Relaxed structures: VMoGe4

In VMoGe4, every Mo atom was replaced by Ti, Nb, Ta or W. Each began in the structure of VMoGe4, and the atoms and the lattice relaxed within its symmetry.

VMoGe4 (C2/m), relaxed in BEEF-vdW (VASP):
{"group": "C2/m", "cell": {"a": 8.936, "b": 3.315, "c": 6.617, "beta": 111.72}, "sites": [["Ge", "4i", 0.1608, 0.5, 0.8345], ["Ge", "4i", 0.1613, 0.5, 0.3267], ["Mo", "2c", 0, 0, 0.5], ["V", "2a", 0, 0, 0]]}

VMoGe4 (C2/m), relaxed in HISS (our DFT code):
{"group": "C2/m", "cell": {"a": 8.747, "b": 3.247, "c": 6.509, "beta": 111.83}, "sites": [["Ge", "4i", 0.1605, 0.5, 0.8348], ["Ge", "4i", 0.1613, 0.5, 0.3263], ["Mo", "2c", 0, 0, 0.5], ["V", "2a", 0, 0, 0]]}

VMoGe4 (C2/m), relaxed in optB88-vdW (SIESTA):
{"group": "C2/m", "cell": {"a": 9.008, "b": 3.337, "c": 6.667, "beta": 111.76}, "sites": [["Ge", "4i", 0.1595, 0.5, 0.8346], ["Ge", "4i", 0.1609, 0.5, 0.3266], ["Mo", "2c", 0, 0, 0.5], ["V", "2a", 0, 0, 0]]}

VTiGe4 (C2/m), relaxed in PBEsol (our DFT code):
{"group": "C2/m", "cell": {"a": 8.954, "b": 3.267, "c": 6.61, "beta": 111.49}, "sites": [["Ge", "4i", 0.16, 0.5, 0.3214], ["Ge", "4i", 0.1616, 0.5, 0.8372], ["Ti", "2c", 0, 0, 0.5], ["V", "2a", 0, 0, 0]]}

VTiGe4 (C2/m), relaxed in BEEF-vdW (VASP):
{"group": "C2/m", "cell": {"a": 9.091, "b": 3.311, "c": 6.708, "beta": 111.47}, "sites": [["Ge", "4i", 0.1592, 0.5, 0.3206], ["Ge", "4i", 0.1611, 0.5, 0.8371], ["Ti", "2c", 0, 0, 0.5], ["V", "2a", 0, 0, 0]]}

VTiGe4 (C2/m), relaxed in r2SCAN+SOC (our DFT code):
{"group": "C2/m", "cell": {"a": 8.971, "b": 3.293, "c": 6.667, "beta": 111.59}, "sites": [["Ge", "4i", 0.1588, 0.5, 0.3191], ["Ge", "4i", 0.1625, 0.5, 0.838], ["Ti", "2c", 0, 0, 0.5], ["V", "2a", 0, 0, 0]]}

VTiGe4 (C2/m), relaxed in HSE06 (our DFT code):
{"group": "C2/m", "cell": {"a": 8.957, "b": 3.277, "c": 6.63, "beta": 111.57}, "sites": [["Ge", "4i", 0.1589, 0.5, 0.3172], ["Ge", "4i", 0.1616, 0.5, 0.839], ["Ti", "2c", 0, 0, 0.5], ["V", "2a", 0, 0, 0]]}

VTiGe4 (C2/m), relaxed in optB88-vdW (SIESTA):
{"group": "C2/m", "cell": {"a": 9.152, "b": 3.342, "c": 6.747, "beta": 111.42}, "sites": [["Ge", "4i", 0.1567, 0.5, 0.319], ["Ge", "4i", 0.1603, 0.5, 0.8359], ["Ti", "2c", 0, 0, 0.5], ["V", "2a", 0, 0, 0]]}

VNbGe4 (C2/m), relaxed in PBEsol (our DFT code):
{"group": "C2/m", "cell": {"a": 8.969, "b": 3.304, "c": 6.599, "beta": 111.53}, "sites": [["Ge", "4i", 0.161, 0.5, 0.839], ["Ge", "4i", 0.1627, 0.5, 0.3224], ["Nb", "2c", 0, 0, 0.5], ["V", "2a", 0, 0, 0]]}

VNbGe4 (C2/m), relaxed in BEEF-vdW (VASP):
{"group": "C2/m", "cell": {"a": 9.098, "b": 3.348, "c": 6.687, "beta": 111.51}, "sites": [["Ge", "4i", 0.1602, 0.5, 0.8388], ["Ge", "4i", 0.1624, 0.5, 0.3221], ["Nb", "2c", 0, 0, 0.5], ["V", "2a", 0, 0, 0]]}

VNbGe4 (C2/m), relaxed in r2SCAN+SOC (our DFT code):
{"group": "C2/m", "cell": {"a": 8.992, "b": 3.329, "c": 6.646, "beta": 111.65}, "sites": [["Ge", "4i", 0.1613, 0.5, 0.8394], ["Ge", "4i", 0.1621, 0.5, 0.3216], ["Nb", "2c", 0, 0, 0.5], ["V", "2a", 0, 0, 0]]}

VNbGe4 (C2/m), relaxed in HSE06 (our DFT code):
{"group": "C2/m", "cell": {"a": 8.975, "b": 3.304, "c": 6.617, "beta": 111.61}, "sites": [["Ge", "4i", 0.1609, 0.5, 0.84], ["Ge", "4i", 0.1619, 0.5, 0.3206], ["Nb", "2c", 0, 0, 0.5], ["V", "2a", 0, 0, 0]]}

VNbGe4 (C2/m), relaxed in optB88-vdW (SIESTA):
{"group": "C2/m", "cell": {"a": 9.162, "b": 3.369, "c": 6.731, "beta": 111.48}, "sites": [["Ge", "4i", 0.1589, 0.5, 0.8381], ["Ge", "4i", 0.1617, 0.5, 0.322], ["Nb", "2c", 0, 0, 0.5], ["V", "2a", 0, 0, 0]]}

VTaGe4 (C2/m), relaxed in PBEsol (our DFT code):
{"group": "C2/m", "cell": {"a": 8.955, "b": 3.298, "c": 6.606, "beta": 111.6}, "sites": [["Ge", "4i", 0.1611, 0.5, 0.8398], ["Ge", "4i", 0.1628, 0.5, 0.3221], ["Ta", "2c", 0, 0, 0.5], ["V", "2a", 0, 0, 0]]}

VTaGe4 (C2/m), relaxed in BEEF-vdW (VASP):
{"group": "C2/m", "cell": {"a": 9.082, "b": 3.34, "c": 6.695, "beta": 111.6}, "sites": [["Ge", "4i", 0.1603, 0.5, 0.8398], ["Ge", "4i", 0.1626, 0.5, 0.3218], ["Ta", "2c", 0, 0, 0.5], ["V", "2a", 0, 0, 0]]}

VTaGe4 (C2/m), relaxed in r2SCAN+SOC (our DFT code):
{"group": "C2/m", "cell": {"a": 8.971, "b": 3.32, "c": 6.646, "beta": 111.72}, "sites": [["Ge", "4i", 0.1613, 0.5, 0.8399], ["Ge", "4i", 0.1623, 0.5, 0.3218], ["Ta", "2c", 0, 0, 0.5], ["V", "2a", 0, 0, 0]]}

VTaGe4 (C2/m), relaxed in HSE06 (our DFT code):
{"group": "C2/m", "cell": {"a": 8.967, "b": 3.295, "c": 6.635, "beta": 111.69}, "sites": [["Ge", "4i", 0.161, 0.5, 0.8411], ["Ge", "4i", 0.1622, 0.5, 0.3198], ["Ta", "2c", 0, 0, 0.5], ["V", "2a", 0, 0, 0]]}

VTaGe4 (C2/m), relaxed in optB88-vdW (SIESTA):
{"group": "C2/m", "cell": {"a": 9.14, "b": 3.361, "c": 6.729, "beta": 111.54}, "sites": [["Ge", "4i", 0.1592, 0.5, 0.839], ["Ge", "4i", 0.1617, 0.5, 0.3219], ["Ta", "2c", 0, 0, 0.5], ["V", "2a", 0, 0, 0]]}

VWGe4 (C2/m), relaxed in BEEF-vdW (VASP):
{"group": "C2/m", "cell": {"a": 8.92, "b": 3.319, "c": 6.621, "beta": 111.78}, "sites": [["Ge", "4i", 0.1609, 0.5, 0.8357], ["Ge", "4i", 0.1617, 0.5, 0.3259], ["V", "2a", 0, 0, 0], ["W", "2c", 0, 0, 0.5]]}

VWGe4 (C2/m), relaxed in r2SCAN+SOC (our DFT code):
{"group": "C2/m", "cell": {"a": 8.811, "b": 3.295, "c": 6.577, "beta": 111.9}, "sites": [["Ge", "4i", 0.1614, 0.5, 0.8357], ["Ge", "4i", 0.1616, 0.5, 0.326], ["V", "2a", 0, 0, 0], ["W", "2c", 0, 0, 0.5]]}

VWGe4 (C2/m), relaxed in HSE06 (our DFT code):
{"group": "C2/m", "cell": {"a": 8.79, "b": 3.279, "c": 6.553, "beta": 111.87}, "sites": [["Ge", "4i", 0.1611, 0.5, 0.8361], ["Ge", "4i", 0.1617, 0.5, 0.3255], ["V", "2a", 0, 0, 0], ["W", "2c", 0, 0, 0.5]]}

VWGe4 (C2/m), relaxed in HISS (our DFT code):
{"group": "C2/m", "cell": {"a": 8.739, "b": 3.256, "c": 6.518, "beta": 111.88}, "sites": [["Ge", "4i", 0.1609, 0.5, 0.8367], ["Ge", "4i", 0.1618, 0.5, 0.3249], ["V", "2a", 0, 0, 0], ["W", "2c", 0, 0, 0.5]]}

VWGe4 (C2/m), relaxed in optB88-vdW (SIESTA):
{"group": "C2/m", "cell": {"a": 8.994, "b": 3.341, "c": 6.669, "beta": 111.8}, "sites": [["Ge", "4i", 0.1598, 0.5, 0.8355], ["Ge", "4i", 0.161, 0.5, 0.3259], ["V", "2a", 0, 0, 0], ["W", "2c", 0, 0, 0.5]]}
